Computed properties of SrMgCuSi2 (I-4m2)

This crystal was derived from SrMgAuSi2 (I-4m2) by replacing Au by Cu.

How was it computed?
Structure relaxed by r2SCAN in a DFT program. Relaxed separately: the hybrid HSE06.

Computing times, on virtual CPUs of a shared AMD EPYC server
Method | k-points | One run
r2SCAN | 10×10×10 | 60 s on 1 CPU
r2SCAN+D3(BJ)-ATM | 10×10×10 | 1.7 min on 1 CPU
HSE06 | 8×8×8 | 52 s on 4 CPUs
HISS+SOC | 8×8×8 | 2.1 min on 16 CPUs
One run is the wall time to compute the 5-atom cell from scratch, at fixed geometry with those k-points, plus any analysis of its bands, orbitals and charges, which differs between methods.

The plasma energy is the unscreened one, from the bands' slopes on the Fermi surface, which was sampled on a fine grid of its own, and not on the k-mesh. It is not the plasmon's energy, which is shifted by transitions between bands. Among metals that have been measured, Drude fits to optical data mostly come within 10% of such values for simple and noble metals. They are up to about 40% lower for transition metals and their compounds, and lower still for strongly correlated ones. The mean over directions is a root mean square. The resistivity is only the part that phonons cause in a perfect, ordered crystal, by the Boltzmann equation with harmonic phonons and no thermal expansion. In tests, half of 74 compounds measured 1.1 to 2 times r2SCAN's value, or 1.2 to 2.1 times PBEsol's, in part from their defects. A quarter measured more, carbides often several times as much, and a few about a third less than was computed. The mean over directions is the inverse of the mean conductivity, and is near a polycrystal's value. HSE06 tends to make a metal's bands too wide and its moments too large, so a GGA is often nearer to measurement.

Where are the atoms?
The crystal is tetragonal (I-4m2). Its primitive cell in fractional coordinates:
a, b, c = 4.284, 4.284, 6.152 Å; α, β, γ = 110.38°, 69.62°, 90°
Mg 0.25 0.25 0.5
Si 0.3886 0.6114 0.2229
Si 0.6114 0.3886 0.7771
Sr 0 0 0
Cu 0.75 0.75 0.5

What is known of its stability?
At 0 K, r2SCAN finds no imaginary vibration in a supercell of 135 atoms.

What does the calculation predict?
Property | r2SCAN | HSE06
Formation energy (eV/atom) | −0.351 | −0.323
Volume per atom (Å³) | 19.65 | 19.89
Resistivity from phonons at 300 K (mean over directions), in μΩ cm | 12.4 | n/a
Drude plasma energy (mean over directions), in eV | 4.32 | n/a

It has no band gap in r2SCAN. It has none in HSE06 or HISS+SOC either.